Relaxed structures: MoPt3Cu2

Films of MoPt3Cu2 with (101) faces were cut to different thicknesses. Each has the bulk's composition, and bare surfaces. Indices refer to the conventional cell of the ordered crystal (P4/mmm). On the tetragonal axes of the simpler crystal in which Cu and Mo aren't told apart, (101) is of the type {301}. The in-plane lattice was held at the bulk's, and all atoms relaxed.

The (101) surface of MoPt3Cu2 (P4/mmm), 5.3 Å film, relaxed in r2SCAN:
12
Lattice="11.3315 0 0 0 2.7659 0 0 0 17.4883" pbc="T T F"
Cu 6.89 0 6.513
Pt 4.76 1.383 6.942
Pt 1.946 1.383 7.032
Pt 8.894 1.383 7.485
Mo 11.183 0 7.804
Cu 3.35 0 8.703
Cu 5.962 0 8.785
Mo 9.462 0 9.685
Pt 0.419 1.383 10.004
Pt 4.553 1.383 10.547
Pt 7.366 1.383 10.456
Cu 2.423 0 10.975

The (101) surface of MoPt3Cu2 (P4/mmm), 5.3 Å film, relaxed in PBEsol:
12
Lattice="11.2786 0 0 0 2.7505 0 0 0 17.4883" pbc="T T F"
Cu 6.83 0 6.506
Pt 4.699 1.375 6.957
Pt 1.921 1.375 7.054
Pt 8.783 1.375 7.577
Mo 11.078 0 7.758
Cu 3.315 0 8.724
Cu 5.954 0 8.765
Mo 9.47 0 9.731
Pt 0.486 1.375 9.911
Pt 7.348 1.375 10.434
Pt 4.57 1.375 10.532
Cu 2.44 0 10.982

The (101) surface of MoPt3Cu2 (P4/mmm), 8.0 Å film, relaxed in r2SCAN:
18
Lattice="11.3315 0 0 0 2.7659 0 0 0 20.1552" pbc="T T F"
Pt 1.74 1.383 6.52
Cu 7.002 0 6.7
Pt 4.85 1.383 7.238
Mo 11.164 0 7.634
Pt 8.913 1.383 7.904
Cu 2.929 0 8.362
Cu 6.23 0 8.95
Pt 0.936 1.383 9.609
Mo 9.986 0 10.078
Pt 4.32 1.383 10.078
Pt 7.704 1.383 10.547
Cu 2.409 0 11.205
Cu 5.711 0 11.793
Pt 11.058 1.383 12.252
Mo 8.807 0 12.521
Pt 3.79 1.383 12.917
Cu 1.638 0 13.455
Pt 6.899 1.383 13.636

The (101) surface of MoPt3Cu2 (P4/mmm), 8.0 Å film, relaxed in PBEsol:
18
Lattice="11.2786 0 0 0 2.7505 0 0 0 20.1552" pbc="T T F"
Pt 1.709 1.375 6.569
Cu 6.937 0 6.709
Pt 4.814 1.375 7.291
Mo 11.038 0 7.614
Pt 8.8 1.375 7.958
Cu 2.906 0 8.386
Cu 6.238 0 8.981
Pt 0.91 1.375 9.549
Mo 9.939 0 10.078
Pt 4.3 1.375 10.078
Pt 7.69 1.375 10.606
Cu 2.361 0 11.174
Cu 5.693 0 11.769
Pt 11.078 1.375 12.197
Mo 8.84 0 12.541
Pt 3.785 1.375 12.865
Cu 1.662 0 13.446
Pt 6.891 1.375 13.586

The (101) surface of MoPt3Cu2 (P4/mmm), 10.7 Å film, relaxed in r2SCAN:
24
Lattice="11.3315 0 0 0 2.7659 0 0 0 22.8222" pbc="T T F"
Pt 1.472 1.383 6.19
Cu 7.139 0 6.78
Pt 5.056 1.383 7.308
Mo 11.144 0 7.621
Cu 2.909 0 7.868
Pt 8.944 1.383 8.025
Cu 6.296 0 9.101
Pt 1.149 1.383 9.473
Pt 4.006 1.383 9.887
Mo 10.15 0 10.075
Pt 7.88 1.383 10.718
Cu 2.36 0 11.373
Cu 5.606 0 11.449
Pt 0.087 1.383 12.104
Mo 9.148 0 12.747
Pt 3.961 1.383 12.935
Pt 6.818 1.383 13.349
Cu 1.67 0 13.721
Pt 10.354 1.383 14.797
Cu 5.058 0 14.954
Mo 8.155 0 15.202
Pt 2.91 1.383 15.514
Cu 0.827 0 16.042
Pt 6.495 1.383 16.632

The (101) surface of MoPt3Cu2 (P4/mmm), 10.7 Å film, relaxed in PBEsol:
24
Lattice="11.2786 0 0 0 2.7505 0 0 0 22.8222" pbc="T T F"
Pt 1.482 1.375 6.264
Cu 7.083 0 6.794
Pt 5.008 1.375 7.336
Mo 11.053 0 7.626
Cu 2.894 0 7.934
Pt 8.862 1.375 8.069
Cu 6.274 0 9.11
Pt 1.12 1.375 9.47
Pt 4.001 1.375 9.918
Mo 10.089 0 10.086
Pt 7.836 1.375 10.738
Cu 2.331 0 11.358
Cu 5.599 0 11.464
Pt 0.094 1.375 12.084
Mo 9.119 0 12.736
Pt 3.929 1.375 12.905
Pt 6.809 1.375 13.352
Cu 1.656 0 13.713
Pt 10.346 1.375 14.753
Cu 5.036 0 14.888
Mo 8.155 0 15.196
Pt 2.921 1.375 15.486
Cu 0.846 0 16.028
Pt 6.447 1.375 16.558
